Relaxed structures: NaNbO3

Biaxial strain was applied to NaNbO3 in the (0001) plane. Positive strain is tensile. The atoms and the rest of the lattice relaxed, so that the only stress is the imposed one.

NaNbO3 (R3c), +0.8% biaxial strain in the (0001) plane, relaxed in PBEsol (Quantum ESPRESSO):
{"group": "R3c", "cell": {"a": 5.527, "c": 13.628}, "sites": [["Na", "6a", 0, 0, 0.2591], ["Nb", "6a", 0, 0, 0.0015], ["O", "18b", 0.1063, 0.3362, 0.0704]]}

NaNbO3 (R3c), +1.6% biaxial strain in the (0001) plane, relaxed in PBEsol (Quantum ESPRESSO):
{"group": "R3c", "cell": {"a": 5.571, "c": 13.563}, "sites": [["Na", "6a", 0, 0, 0.2417], ["Nb", "6a", 0, 0, 0.4982], ["O", "18b", 0.0021, 0.4435, 0.2628]]}

NaNbO3 (R3c), +2.4% biaxial strain in the (0001) plane, relaxed in PBEsol (Quantum ESPRESSO):
{"group": "R3c", "cell": {"a": 5.615, "c": 13.501}, "sites": [["Na", "6a", 0, 0, 0.2423], ["Nb", "6a", 0, 0, 0.4979], ["O", "18b", 0.0012, 0.4474, 0.2627]]}

NaNbO3 (R3c), +2.4% biaxial strain in the (0001) plane, other dimensions held, relaxed in PBEsol (Quantum ESPRESSO):
{"group": "R3c", "cell": {"a": 5.615, "c": 13.702}, "sites": [["Na", "6a", 0, 0, 0.2402], ["Nb", "6a", 0, 0, 0.4977], ["O", "18b", 0.0012, 0.4511, 0.2635]]}
